Relaxed structures: GeSiO4

One point defect at a time was put into GeSiO4: Ge vacancy; O interstitial. The perfect cell has 24 atoms. Its lattice was held, and the atoms relaxed.

A neutral O interstitial in GeSiO4 (Cmmm), 24-atom cell, relaxed in PBE (VASP):
25
Lattice="0 6.1262 0 -6.2016 0 0 3.1008 3.0631 5.6016" pbc="T T T"
Si -3.074 3.058 0.011
O -3.072 4.909 0.01
O -1.225 0.489 0.837
O -4.202 3.083 1.376
O -1.91 3.082 1.376
Ge 0.046 3.082 1.376
O -5.118 6.145 1.376
Ge -3.263 6.144 1.376
O -1.229 5.68 1.913
Si -3.074 3.107 2.74
O -3.073 7.382 2.741
O 0.041 1.792 2.771
O 0.181 4.257 2.845
O -3.251 4.903 2.803
Si 0.098 6.107 2.91
O 2.027 3.032 4.108
O -1.89 3.078 4.101
Ge 0.102 3.037 4.189
Ge -3 6.192 4.165
O -1.074 6.196 4.245
O 1.21 6.149 4.252
Si -3.001 3.12 5.443
O -2.918 4.972 5.508
O -0.151 4.324 5.551
O -3.061 7.436 5.583
